Relaxed structures: Rb2MnS2

One point defect at a time was put into Rb2MnS2: S vacancy; Mn vacancy; H interstitial. The perfect cell has 30 atoms. Its lattice was held, and the atoms relaxed.

Rb2MnS2 (Ibam), spin-polarized, not the ground state, relaxed in r2SCAN:
{"group": "Ibam", "cell": {"a": 7.083, "b": 13.245, "c": 6.393}, "sites": [["Mn", "4a", 0, 0, 0.25], ["Rb", "8j", 0.1595, 0.3518, 0], ["S", "8j", 0.1848, 0.0993, 0]]}

A neutral S vacancy in Rb2MnS2 (Ibam), 30-atom cell, spin-polarized, not the ground state, relaxed in r2SCAN:
29
Lattice="3.5416 6.6226 3.1964 3.5416 -6.6226 3.1964 7.0833 0 -12.7854" pbc="T T T"
Mn 7.072 0.026 -11.239
Rb 9.451 -1.951 -9.618
S 8.377 1.333 -9.618
Mn 7.085 0.018 -8.004
S 12.848 1.304 -6.463
Rb 8.209 -4.653 -6.395
S 8.399 -1.303 -6.409
S 5.788 1.317 -6.387
Rb 9.493 1.966 -6.396
S 9.328 5.321 -6.41
Rb 11.725 -1.95 -6.32
Mn 7.103 0.005 -4.785
Rb 9.471 -1.969 -3.16
S 5.827 -1.331 -3.188
S 8.394 1.314 -3.166
Rb 4.709 1.957 -3.168
Rb 8.236 4.662 -3.195
Rb 5.951 -4.701 -3.15
Mn 7.094 -0.007 -1.545
Rb 4.659 -1.967 -0.072
S 4.896 -5.29 0.003
S 1.299 -1.28 -0.045
Rb 2.392 1.985 -0.043
Rb 6.041 4.642 -0.009
S 8.374 -1.331 0.063
S 5.767 1.263 0.066
Mn 7.043 -0.069 1.738
Rb 4.641 2.05 3.173
Mn 7.035 -0.059 4.655

A neutral S vacancy in Rb2MnS2 (Ibam), 30-atom cell, spin-polarized, not the ground state, relaxed in PBE:
29
Lattice="3.5728 6.6495 3.2108 3.5728 -6.6495 3.2108 7.1455 0 -12.843" pbc="T T T"
Mn 7.125 0.017 -11.291
Rb 9.472 -1.979 -9.662
S 8.424 1.317 -9.665
Mn 7.138 0.012 -8.041
S 12.965 1.285 -6.497
Rb 8.295 -4.683 -6.428
Rb 11.844 -1.953 -6.385
S 8.444 -1.303 -6.436
S 5.854 1.308 -6.416
Rb 9.546 1.962 -6.43
S 9.418 5.348 -6.441
Mn 7.159 0 -4.805
Rb 6.008 -4.711 -3.179
Rb 9.544 -1.971 -3.183
S 5.886 -1.32 -3.194
S 8.451 1.304 -3.184
Rb 4.774 1.968 -3.18
Rb 8.323 4.683 -3.207
Mn 7.159 -0.008 -1.553
S 1.279 -1.289 -0.051
S 4.944 -5.312 0.009
Rb 4.727 -1.954 -0.036
Rb 2.408 1.989 -0.024
Rb 6.074 4.663 0.002
S 8.438 -1.318 0.066
S 5.841 1.261 0.068
Mn 7.158 -0.016 1.726
Rb 4.684 2.02 3.188
Mn 7.14 -0.012 4.696

A neutral Mn vacancy in Rb2MnS2 (Ibam), 30-atom cell, spin-polarized, not the ground state, relaxed in r2SCAN:
{"group": "C2", "cell": {"a": 9.541, "b": 13.245, "c": 14.616, "beta": 103.08}, "sites": [["Mn", "2a", 0, 0.5921, 0], ["Mn", "4c", 0.1592, 0.5885, 0.8349], ["Mn", "4c", 0.1737, 0.0768, 0.3281], ["Rb", "4c", 0.0023, 0.4311, 0.6397], ["Rb", "4c", 0.0308, 0.2402, 0.1318], ["Rb", "4c", 0.1177, 0.9368, 0.6565], ["Rb", "4c", 0.1544, 0.7404, 0.201], ["Rb", "4c", 0.1847, 0.9442, 0.9592], ["Rb", "4c", 0.2371, 0.7059, 0.4698], ["S", "4c", 0.017, 0.18, 0.6634], ["S", "4c", 0.0464, 0.4946, 0.1444], ["S", "4c", 0.1243, 0.6799, 0.6905], ["S", "4c", 0.1362, 0.9908, 0.1796], ["S", "4c", 0.2025, 0.6904, 0.9772], ["S", "4c", 0.2238, 0.9626, 0.4523]]}

A neutral Mn vacancy in Rb2MnS2 (Ibam), 30-atom cell, spin-polarized, not the ground state, relaxed in PBE:
{"group": "C2", "cell": {"a": 9.607, "b": 13.299, "c": 14.697, "beta": 102.85}, "sites": [["Mn", "2a", 0, 0.5928, 0], ["Mn", "4c", 0.1593, 0.5884, 0.8355], ["Mn", "4c", 0.1744, 0.0765, 0.3259], ["Rb", "4c", 0.0027, 0.4316, 0.6403], ["Rb", "4c", 0.0331, 0.2408, 0.1326], ["Rb", "4c", 0.1123, 0.9364, 0.651], ["Rb", "4c", 0.1551, 0.74, 0.2003], ["Rb", "4c", 0.1843, 0.9456, 0.9572], ["Rb", "4c", 0.2462, 0.7053, 0.4716], ["S", "4c", 0.0171, 0.1786, 0.6661], ["S", "4c", 0.0447, 0.4964, 0.1429], ["S", "4c", 0.1247, 0.6775, 0.6931], ["S", "4c", 0.1398, 0.9918, 0.1788], ["S", "4c", 0.2007, 0.6895, 0.9763], ["S", "4c", 0.226, 0.9634, 0.4501]]}

A neutral H interstitial in Rb2MnS2 (Ibam), 30-atom cell, spin-polarized, not the ground state, relaxed in r2SCAN:
31
Lattice="3.5416 6.6226 3.1964 3.5416 -6.6226 3.1964 7.0833 0 -12.7854" pbc="T T T"
Mn 7.078 0.04 -11.335
S 8.34 1.238 -9.676
Rb 9.349 -2.142 -9.582
Mn 7.043 -0.038 -8.026
S 9.322 5.329 -6.466
Rb 8.135 -4.734 -6.381
Rb 11.688 -2.059 -6.398
S 8.292 -1.376 -6.391
S 5.774 1.3 -6.383
Rb 9.297 1.992 -6.401
S 12.418 1.103 -6.346
Mn 7.049 -0.042 -4.766
Rb 9.492 -1.954 -3.2
S 8.352 1.287 -3.166
Rb 4.739 1.969 -3.156
Rb 8.223 4.634 -3.166
Rb 5.954 -4.649 -3.135
S 5.768 -1.325 -3.109
Mn 7.114 -0.035 -1.519
Rb 4.646 -1.928 0.126
S 8.433 -1.312 0.105
H 0.68 0.832 0.081
S 5.894 1.329 0.098
Rb 2.752 2.182 0.106
Rb 5.975 4.681 0.133
S 4.886 -5.29 0.218
Mn 7.162 0.027 1.739
S 4.646 4.967 3.234
S 5.852 -1.242 3.327
Rb 4.562 1.751 3.299
Mn 7.125 0.087 5.042

A neutral H interstitial in Rb2MnS2 (Ibam), 30-atom cell, spin-polarized, not the ground state, relaxed in PBE:
31
Lattice="3.5728 6.6495 3.2108 3.5728 -6.6495 3.2108 7.1455 0 -12.843" pbc="T T T"
Mn 7.144 0.049 -11.39
S 8.399 1.229 -9.72
Rb 9.379 -2.147 -9.632
Mn 7.099 -0.035 -8.064
S 9.421 5.363 -6.495
Rb 8.215 -4.763 -6.417
Rb 11.812 -2.061 -6.437
S 8.341 -1.37 -6.421
S 12.548 1.099 -6.377
S 5.838 1.292 -6.412
Rb 9.377 1.982 -6.423
Mn 7.107 -0.044 -4.788
Rb 5.992 -4.672 -3.154
Rb 9.557 -1.957 -3.22
S 8.406 1.28 -3.181
Rb 4.801 1.975 -3.175
Rb 8.299 4.663 -3.178
S 5.835 -1.318 -3.122
Mn 7.172 -0.033 -1.524
Rb 4.719 -1.938 0.138
S 8.49 -1.3 0.104
H 0.689 0.832 0.08
S 5.952 1.318 0.101
Rb 2.769 2.188 0.099
Rb 6.02 4.71 0.145
S 4.918 -5.325 0.221
Mn 7.228 0.03 1.749
S 5.939 -1.236 3.344
Rb 4.615 1.749 3.321
S 4.659 4.996 3.251
Mn 7.2 0.094 5.069
